Relaxed structures: Ga7AlN5As3

In Ga7AlN5As3, one N atom in 10 (site 3 of 5) was replaced by C or P. All runs used one cell of 32 atoms, in which the atoms and the lattice relaxed.

Ga7AlN5As3 (P1), relaxed in r2SCAN:
32
Lattice="0.0004 -6.9206 -0.0009 1.5419 3.4594 -5.7989 10.3944 -1.73 5.8685" pbc="T T T"
N 2.283 -1.731 -4.627
N 2.283 1.729 -4.627
Ga 4.158 -1.731 -4.067
Ga 4.158 1.729 -4.066
Ga 1.455 -3.461 -3.809
Ga 1.455 -0.001 -3.809
N 4.365 -3.461 -2.952
N 4.365 -0.001 -2.951
Ga 6.213 -3.461 -2.308
Ga 6.213 -0.001 -2.308
N 1.419 -3.461 -1.654
N 1.418 0 -1.653
Ga 3.323 -3.461 -1.202
Ga 3.322 0 -1.201
Al 0.783 -5.191 -0.821
Al 0.782 -1.73 -0.821
N 6.443 -3.461 -0.375
N 6.443 0 -0.375
N 3.65 -5.191 -0.122
N 3.65 -1.731 -0.121
Ga 5.597 -5.191 0.248
Ga 8.355 -3.46 0.167
Ga 5.597 -1.731 0.248
Ga 8.354 0 0.167
As 9.407 -5.191 1.375
As 9.406 -1.731 1.375
As 5.905 -5.19 2.58
As 5.904 -1.73 2.581
Ga 8.15 -5.19 3.26
Ga 8.149 -1.73 3.26
As 8.787 -6.921 4.601
As 8.787 -3.461 4.602

C substituting for N (site 3 of 5) in Ga7AlN5As3 (P1), 1 in 10, relaxed in r2SCAN:
32
Lattice="-0.0002 -6.8824 0.0001 1.5368 3.4413 -5.7803 10.4271 -1.7204 5.868" pbc="T T T"
N 2.282 -1.721 -4.61
N 2.255 1.721 -4.586
Ga 4.181 1.721 -4.081
Ga 4.17 -1.72 -4.047
Ga 1.484 -3.455 -3.77
Ga 1.479 0.015 -3.773
N 4.367 -3.448 -2.937
N 4.363 0.007 -2.938
Ga 6.202 -3.459 -2.285
Ga 6.197 0.016 -2.287
N 1.403 -3.467 -1.686
N 1.399 0.026 -1.686
Ga 3.33 -3.423 -1.18
Ga 3.326 -0.018 -1.181
Al 0.791 -5.161 -0.834
Al 0.887 -1.721 -0.801
N 6.472 -3.455 -0.355
N 6.48 0.013 -0.357
N 3.649 -5.162 -0.119
C 3.6 -1.72 -0.114
Ga 8.352 -3.446 0.178
Ga 5.556 -1.719 0.246
Ga 8.367 0.005 0.167
Ga 5.586 -5.164 0.259
As 9.461 -5.161 1.386
As 9.452 -1.722 1.387
As 5.906 -5.161 2.591
As 5.946 -1.723 2.573
Ga 8.145 -5.143 3.249
Ga 8.161 -1.736 3.27
As 8.802 -6.872 4.606
As 8.856 -3.448 4.627

C substituting for N (site 3 of 5) in Ga7AlN5As3 (P1), 1 in 10, relaxed in PBEsol (doubtful: it relaxed to a cell whose proportions differ from the given one's by over 8%):
32
Lattice="0 -6.8524 -0.0005 1.5319 3.4258 -5.7547 10.4779 -1.7128 5.8644" pbc="T T T"
N 2.288 -1.715 -4.589
N 2.261 1.714 -4.565
Ga 4.191 1.713 -4.059
Ga 4.182 -1.714 -4.03
Ga 1.495 -3.438 -3.758
Ga 1.49 0.011 -3.76
N 4.383 -3.435 -2.926
N 4.376 0.008 -2.927
Ga 6.219 -3.449 -2.281
Ga 6.212 0.02 -2.284
N 1.411 -3.451 -1.689
N 1.406 0.025 -1.688
Ga 3.343 -3.411 -1.178
Ga 3.339 -0.015 -1.178
Al 0.808 -5.139 -0.834
Al 0.918 -1.714 -0.799
N 6.469 -3.439 -0.352
N 6.471 0.012 -0.356
N 3.653 -5.14 -0.115
C 3.601 -1.713 -0.114
Ga 8.333 -3.428 0.204
Ga 5.559 -1.712 0.242
Ga 8.34 0.001 0.199
Ga 5.591 -5.141 0.262
As 9.507 -5.138 1.382
As 9.498 -1.715 1.391
As 5.958 -5.138 2.591
As 6.004 -1.716 2.564
Ga 8.202 -5.111 3.269
Ga 8.219 -1.738 3.3
As 8.849 -6.838 4.658
As 8.91 -3.438 4.7

P substituting for N (site 3 of 5) in Ga7AlN5As3 (P1), 1 in 10, relaxed in r2SCAN:
32
Lattice="0.0012 -7.0144 0.0004 1.5774 3.5073 -5.88 10.4887 -1.7557 5.9107" pbc="T T T"
N 2.298 -1.757 -4.701
N 2.244 1.757 -4.657
Ga 4.169 -1.754 -4.116
Ga 4.084 1.753 -3.959
Ga 1.424 -3.516 -3.863
Ga 1.396 0.011 -3.877
N 4.412 -3.533 -2.97
N 4.404 0.024 -2.971
Ga 6.291 -3.533 -2.355
Ga 6.281 0.023 -2.357
N 1.392 -3.555 -1.715
N 1.376 0.05 -1.712
Ga 3.311 -3.661 -1.311
Ga 3.297 0.154 -1.315
Al 0.727 -5.257 -0.848
Al 0.828 -1.755 -0.82
N 6.628 -3.546 -0.414
N 6.639 0.038 -0.419
N 3.716 -5.262 -0.174
P 3.717 -1.751 -0.07
Ga 8.525 -3.551 0.125
Ga 8.548 0.035 0.111
Ga 5.688 -5.264 0.206
Ga 5.996 -1.751 0.267
As 9.492 -5.263 1.407
As 9.454 -1.759 1.366
As 5.883 -5.26 2.574
As 6.011 -1.759 2.632
Ga 8.155 -5.247 3.259
Ga 8.256 -1.77 3.309
As 8.844 -6.987 4.591
As 8.915 -3.537 4.605

P substituting for N (site 3 of 5) in Ga7AlN5As3 (P1), 1 in 10, relaxed in PBEsol (doubtful: it relaxed to a cell whose proportions differ from the given one's by over 8%):
32
Lattice="0.0015 -6.9926 -0.0004 1.5737 3.4957 -5.8528 10.5191 -1.75 5.898" pbc="T T T"
N 2.301 -1.754 -4.678
N 2.247 1.751 -4.636
Ga 4.183 -1.75 -4.102
Ga 1.405 0.006 -3.862
Ga 4.087 1.745 -3.933
Ga 1.441 -3.502 -3.849
N 4.419 -3.521 -2.958
N 4.407 0.019 -2.958
Ga 6.295 -3.534 -2.347
Ga 6.28 0.024 -2.349
N 1.396 -3.542 -1.718
N 1.377 0.045 -1.712
Ga 3.317 -3.651 -1.304
Ga 3.301 0.153 -1.307
Al 0.74 -5.242 -0.845
Al 0.859 -1.749 -0.818
N 6.623 -3.543 -0.409
N 6.63 0.043 -0.414
N 3.711 -5.247 -0.158
P 3.724 -1.747 -0.062
Ga 8.509 -3.545 0.131
Ga 8.527 0.04 0.119
Ga 5.686 -5.249 0.21
Ga 6.007 -1.748 0.267
As 9.53 -5.247 1.403
As 9.484 -1.754 1.357
As 5.904 -5.246 2.575
As 6.048 -1.759 2.629
Ga 8.177 -5.212 3.256
Ga 8.295 -1.764 3.32
As 8.873 -6.949 4.606
As 8.955 -3.527 4.64
